Relaxed structures: Ca3Hf3Sn2C2

The amount of Ta in Ca3Hf3Sn2C2 was varied, by putting it in place of one Hf atom (site 1 of 2) in cells of 40 and 20 atoms. In each cell the atoms and the lattice relaxed.

Ca3Hf3Sn2C2 (P-4m2), relaxed in PBEsol (GPAW):
{"group": "P-4m2", "cell": {"a": 4.658, "c": 9.305}, "sites": [["C", "2f", 0.5, 0.5, 0.2353], ["Ca", "1c", 0.5, 0.5, 0.5], ["Ca", "2g", 0, 0.5, 0.254], ["Hf", "1b", 0.5, 0.5, 0], ["Hf", "2g", 0, 0.5, 0.7645], ["Sn", "1a", 0, 0, 0], ["Sn", "1d", 0, 0, 0.5]]}

Ta substituting for Hf (site 1 of 2) in Ca3Hf3Sn2C2 (P-4m2), 8.33% Ta, relaxed in r2SCAN (VASP):
{"group": "Imm2", "cell": {"a": 9.351, "b": 9.384, "c": 18.757}, "sites": [["C", "4c", 0.2434, 0.5, 0.6163], ["C", "4c", 0.249, 0, 0.8835], ["C", "4c", 0.2491, 0, 0.6168], ["C", "4c", 0.2498, 0.5, 0.8835], ["Ca", "2a", 0, 0, 0.3746], ["Ca", "2a", 0, 0, 0.8725], ["Ca", "2b", 0, 0.5, 0.3778], ["Ca", "2b", 0, 0.5, 0.8705], ["Ca", "4c", 0.2399, 0, 0.2483], ["Ca", "4c", 0.2482, 0.5, 0.2502], ["Ca", "8e", 0.2448, 0.2492, 0.1279], ["Hf", "2a", 0, 0, 0.6185], ["Hf", "2b", 0, 0.5, 0.1159], ["Hf", "2b", 0, 0.5, 0.6212], ["Hf", "4c", 0.2447, 0, 0.0014], ["Hf", "4c", 0.25, 0, 0.5001], ["Hf", "8e", 0.2487, 0.2503, 0.3814], ["Sn", "4d", 0, 0.2491, 0.9996], ["Sn", "4d", 0, 0.2493, 0.5017], ["Sn", "4d", 0, 0.2506, 0.7496], ["Sn", "4d", 0, 0.2542, 0.254], ["Ta", "2a", 0, 0, 0.1015]]}

Ta substituting for Hf (site 1 of 2) in Ca3Hf3Sn2C2 (P-4m2), 8.33% Ta, relaxed in PBEsol (GPAW):
{"group": "Imm2", "cell": {"a": 9.255, "b": 9.316, "c": 18.605}, "sites": [["C", "4c", 0.2456, 0.5, 0.118], ["C", "4c", 0.2494, 0.5, 0.8825], ["C", "4c", 0.2497, 0, 0.8824], ["C", "4c", 0.25, 0, 0.1179], ["Ca", "2a", 0, 0, 0.3761], ["Ca", "2a", 0, 0, 0.8706], ["Ca", "2b", 0, 0.5, 0.3744], ["Ca", "2b", 0, 0.5, 0.8717], ["Ca", "4c", 0.2429, 0.5, 0.249], ["Ca", "4c", 0.2492, 0, 0.2502], ["Ca", "8e", 0.2466, 0.2506, 0.1275], ["Hf", "2a", 0, 0, 0.1185], ["Hf", "2a", 0, 0, 0.6185], ["Hf", "2b", 0, 0.5, 0.6185], ["Hf", "4c", 0.2451, 0.5, 0.0004], ["Hf", "4c", 0.2495, 0, 0.0002], ["Hf", "8e", 0.2499, 0.2499, 0.8815], ["Sn", "4d", 0, 0.2476, 0.252], ["Sn", "4d", 0, 0.2492, 0.7493], ["Sn", "4d", 0, 0.2493, 0.5011], ["Sn", "4d", 0, 0.2504, 0], ["Ta", "2b", 0, 0.5, 0.11]]}

Ta substituting for Hf (site 1 of 2) in Ca3Hf3Sn2C2 (P-4m2), 16.7% Ta, relaxed in r2SCAN (VASP) (doubtful):
20
Lattice="-4.6937 4.661 0 -4.6937 -4.661 0 4.6937 0 9.3622" pbc="T T T"
Hf -7.041 -2.284 0.027
Sn -9.356 0 0.02
Sn -4.725 0 0.02
Hf -7.041 2.284 0.027
Ta -7.041 0 1.939
C -2.347 -2.271 2.19
C -2.347 2.271 2.19
Hf -2.347 0 2.281
Ca -4.694 -2.33 2.396
Ca -4.694 2.33 2.396
Ca -2.347 -2.43 4.657
Sn -4.651 0 4.726
Sn -0.043 0 4.726
Ca -2.347 2.43 4.657
Ca -2.347 0 6.97
Hf 0 -2.33 7.126
Ca 2.347 0 7.063
Hf 0 2.33 7.126
C -2.347 -2.326 7.18
C -2.347 2.326 7.18

Ta substituting for Hf (site 1 of 2) in Ca3Hf3Sn2C2 (P-4m2), 16.7% Ta, relaxed in PBEsol (GPAW):
20
Lattice="-4.6606 4.6008 0 -4.6606 -4.6008 0 4.6606 0 9.285" pbc="T T T"
Hf -6.991 -2.238 0.009
Sn -4.662 0 0.019
Sn 0.001 0 0.019
Hf -6.991 2.238 0.009
Ta -6.991 0 2.09
C -2.33 -2.342 2.2
Hf -2.33 0 2.205
C -2.33 2.342 2.2
Ca -4.661 -2.3 2.365
Ca -4.661 2.3 2.365
Ca -2.33 -2.357 4.63
Ca -2.33 2.357 4.63
Sn -4.643 0 4.654
Sn -0.017 0 4.654
Ca -2.33 0 6.895
Ca 2.33 0 6.96
C -2.33 -2.299 7.103
Hf 0 -2.3 7.085
C -2.33 2.299 7.103
Hf 0 2.3 7.085
